Relaxed structures: YZr2Zn9

In YZr2Zn9, one Zr atom in 6 was replaced by Na or Ta. All runs used one cell of 36 atoms, in which the atoms and the lattice relaxed.

Na substituting for Zr in YZr2Zn9 (C2/m), 1 in 6, relaxed in r2SCAN:
36
Lattice="-2.6252 1.5157 8.3422 -7.8673 -4.5387 0.0011 0.003 -9.0827 -0.0011" pbc="T T T"
Zn -7.863 -10.602 0.067
Zn -5.25 -6.05 0.067
Zn -2.615 -1.511 0.067
Zn -6.487 -11.299 2.133
Zn -7.868 -9.051 2.139
Zn -2.695 -9.051 2.13
Zn -6.549 -6.894 2.118
Zn -3.904 -6.827 2.123
Zn -1.373 -6.763 2.13
Zn -5.168 -4.503 2.118
Zn -1.322 -2.354 2.133
Zn -3.96 -2.282 2.139
Na -7.869 -4.538 3.482
Zr -5.242 -9.08 3.603
Zr -2.622 -4.542 3.603
Zn -7.862 -10.552 4.176
Zn -5.213 -6.071 4.169
Zn -2.657 -1.536 4.176
Zr -2.578 -7.593 4.746
Zr -7.866 -7.512 4.744
Zr -5.292 -3.053 4.744
Zn -9.195 -9.789 6.209
Zn -6.542 -9.793 6.223
Zn -5.216 -7.604 6.205
Zn -9.165 -5.282 6.247
Zn -3.887 -5.302 6.205
Zn -2.655 -3.06 6.223
Zn -7.873 -3.043 6.247
Zn -3.985 -0.764 6.209
Zn -6.572 -5.287 6.264
Zn -7.885 -10.576 8.322
Y -7.867 -7.555 8.282
Y -2.613 -7.572 8.305
Zn -5.204 -6.077 8.322
Y -5.255 -3.031 8.282
Zn -2.648 -1.505 8.322

Na substituting for Zr in YZr2Zn9 (C2/m), 1 in 6, relaxed in PBEsol:
36
Lattice="-2.6056 1.5044 8.2938 -7.8081 -4.504 0.0011 0.0035 -9.0141 -0.0011" pbc="T T T"
Zn -7.804 -10.519 0.065
Zn -5.208 -6.005 0.064
Zn -2.597 -1.5 0.065
Zn -6.435 -11.21 2.123
Zn -7.808 -8.983 2.132
Zn -2.678 -8.982 2.12
Zn -6.497 -6.847 2.108
Zn -3.875 -6.775 2.115
Zn -1.365 -6.708 2.12
Zn -5.124 -4.469 2.108
Zn -3.929 -2.265 2.132
Zn -1.315 -2.34 2.123
Na -7.809 -4.503 3.456
Zr -5.202 -9.011 3.589
Zr -2.602 -4.508 3.589
Zn -5.176 -6.024 4.147
Zn -7.804 -10.473 4.154
Zn -2.637 -1.523 4.154
Zr -7.806 -7.459 4.718
Zr -2.561 -7.533 4.716
Zr -5.248 -3.028 4.718
Zn -9.127 -9.718 6.171
Zn -6.49 -9.721 6.183
Zn -5.178 -7.546 6.167
Zn -3.858 -5.261 6.167
Zn -9.096 -5.24 6.208
Zn -6.523 -5.246 6.223
Zn -7.815 -3.02 6.208
Zn -2.632 -3.037 6.183
Zn -3.953 -0.755 6.171
Y -7.808 -7.497 8.232
Y -2.594 -7.514 8.248
Y -5.216 -3.008 8.232
Zn -7.824 -10.494 8.272
Zn -5.165 -6.03 8.272
Zn -2.628 -1.496 8.272

Na substituting for Zr in YZr2Zn9 (C2/m), 1 in 6, relaxed in HSE06:
36
Lattice="-2.6539 1.5322 8.4399 -7.9532 -4.5876 0.001 0.0036 -9.1815 -0.001" pbc="T T T"
Zn -7.948 -10.714 0.074
Zn -5.305 -6.117 0.072
Zn -2.644 -1.529 0.074
Zn -6.545 -11.407 2.171
Zn -7.952 -9.149 2.181
Zn -2.742 -9.147 2.17
Zn -6.615 -6.984 2.153
Zn -3.946 -6.901 2.162
Zn -1.399 -6.821 2.17
Zn -5.209 -4.549 2.153
Zn -1.343 -2.398 2.171
Zn -4.002 -2.308 2.181
Na -7.955 -4.587 3.514
Zr -5.298 -9.177 3.651
Zr -2.651 -4.592 3.651
Zn -7.945 -10.663 4.226
Zn -5.269 -6.137 4.218
Zn -2.688 -1.557 4.226
Zr -2.614 -7.67 4.803
Zr -7.953 -7.604 4.796
Zr -5.341 -3.08 4.796
Zn -9.297 -9.891 6.267
Zn -6.612 -9.897 6.284
Zn -5.275 -7.69 6.262
Zn -3.927 -5.356 6.262
Zn -9.264 -5.34 6.309
Zn -6.643 -5.344 6.33
Zn -7.957 -3.076 6.309
Zn -2.685 -3.094 6.284
Zn -4.032 -0.772 6.267
Zn -7.971 -10.687 8.42
Y -2.636 -7.657 8.388
Y -7.953 -7.633 8.37
Zn -5.253 -6.146 8.421
Y -5.316 -3.065 8.37
Zn -2.68 -1.522 8.42

Ta substituting for Zr in YZr2Zn9 (C2/m), 1 in 6, relaxed in r2SCAN:
36
Lattice="-2.6194 1.5123 8.2794 -7.8396 -4.5232 0.0034 0.0026 -9.0509 -0.0034" pbc="T T T"
Zn -7.837 -10.558 0.05
Y -5.224 -9.054 0.007
Zn -5.225 -6.033 0.046
Y -2.608 -4.523 0.007
Zn -2.612 -1.508 0.05
Y -7.843 -4.521 0.054
Zn -6.525 -11.361 2.13
Zn -7.842 -9.004 2.123
Zn -2.577 -9.017 2.127
Zn -6.583 -6.769 2.13
Zn -3.881 -6.809 2.122
Zn -1.317 -6.834 2.127
Zn -5.266 -4.489 2.13
Zn -3.961 -2.281 2.123
Zn -1.261 -2.242 2.13
Zr -5.228 -9.05 3.557
Ta -7.846 -4.519 3.605
Zr -2.614 -4.522 3.557
Zn -7.84 -10.57 4.14
Zn -5.243 -6.022 4.136
Zn -2.602 -1.5 4.14
Zr -2.574 -7.564 4.704
Zr -7.842 -7.494 4.704
Zr -5.268 -3.035 4.704
Zn -9.109 -5.253 6.143
Zn -6.574 -5.254 6.143
Zn -7.842 -3.059 6.143
Zn -9.179 -9.782 6.155
Zn -6.503 -9.785 6.158
Zn -5.226 -7.574 6.153
Zn -3.89 -5.261 6.153
Zn -2.615 -3.05 6.158
Zn -3.955 -0.734 6.155
Zn -7.847 -10.561 8.218
Zn -5.236 -6.027 8.217
Zn -2.614 -1.498 8.218

Ta substituting for Zr in YZr2Zn9 (C2/m), 1 in 6, relaxed in PBEsol:
36
Lattice="-2.598 1.4999 8.2292 -7.778 -4.4878 0.0028 0.0024 -8.9799 -0.0028" pbc="T T T"
Zn -7.776 -10.475 0.049
Y -5.183 -8.983 0.008
Zn -5.185 -5.985 0.044
Y -2.588 -4.487 0.008
Zn -2.592 -1.496 0.049
Y -7.782 -4.486 0.057
Zn -6.473 -11.271 2.118
Zn -7.78 -8.935 2.111
Zn -2.557 -8.946 2.116
Zn -3.852 -6.754 2.11
Zn -1.307 -6.78 2.116
Zn -6.53 -6.717 2.118
Zn -5.223 -4.454 2.118
Zn -3.928 -2.263 2.111
Zn -1.251 -2.227 2.118
Zr -5.186 -8.979 3.541
Zr -2.593 -4.487 3.541
Ta -7.784 -4.484 3.583
Zn -7.777 -10.487 4.115
Zn -5.201 -5.976 4.11
Zn -2.582 -1.489 4.115
Zr -2.558 -7.501 4.671
Zr -7.781 -7.443 4.672
Zr -5.22 -3.008 4.672
Zn -9.107 -9.707 6.117
Zn -6.452 -9.709 6.119
Zn -5.185 -7.515 6.115
Zn -9.038 -5.213 6.103
Zn -6.521 -5.213 6.102
Zn -3.86 -5.22 6.115
Zn -7.78 -3.034 6.103
Zn -2.594 -3.026 6.119
Zn -3.922 -0.727 6.117
Zn -7.783 -10.48 8.169
Zn -5.195 -5.979 8.169
Zn -2.592 -1.487 8.169

Ta substituting for Zr in YZr2Zn9 (C2/m), 1 in 6, relaxed in HSE06:
36
Lattice="-2.6474 1.5285 8.3678 -7.9185 -4.5697 0.0046 0.0018 -9.1424 -0.0046" pbc="T T T"
Y -5.277 -9.148 0.008
Y -2.633 -4.568 0.008
Zn -7.915 -10.665 0.052
Zn -5.275 -6.096 0.052
Y -7.923 -4.567 0.062
Zn -2.638 -1.525 0.052
Zn -6.591 -11.476 2.166
Zn -7.924 -9.09 2.162
Zn -2.606 -9.106 2.162
Zn -3.916 -6.88 2.165
Zn -1.334 -6.902 2.162
Zn -6.653 -6.839 2.169
Zn -5.32 -4.531 2.169
Zn -4.006 -2.305 2.162
Zn -1.273 -2.266 2.166
Zr -5.283 -9.142 3.597
Zr -2.64 -4.566 3.597
Ta -7.927 -4.565 3.661
Zn -7.921 -10.679 4.184
Zn -5.298 -6.082 4.18
Zn -2.629 -1.513 4.184
Zr -2.595 -7.643 4.747
Zr -7.922 -7.562 4.75
Zr -5.329 -3.071 4.75
Zn -9.275 -9.879 6.202
Zn -6.568 -9.882 6.207
Zn -5.278 -7.654 6.201
Zn -9.199 -5.306 6.196
Zn -6.643 -5.306 6.195
Zn -3.927 -5.315 6.201
Zn -7.921 -3.092 6.196
Zn -2.642 -3.083 6.207
Zn -3.999 -0.74 6.202
Zn -7.93 -10.668 8.299
Zn -5.292 -6.086 8.298
Zn -2.643 -1.511 8.299
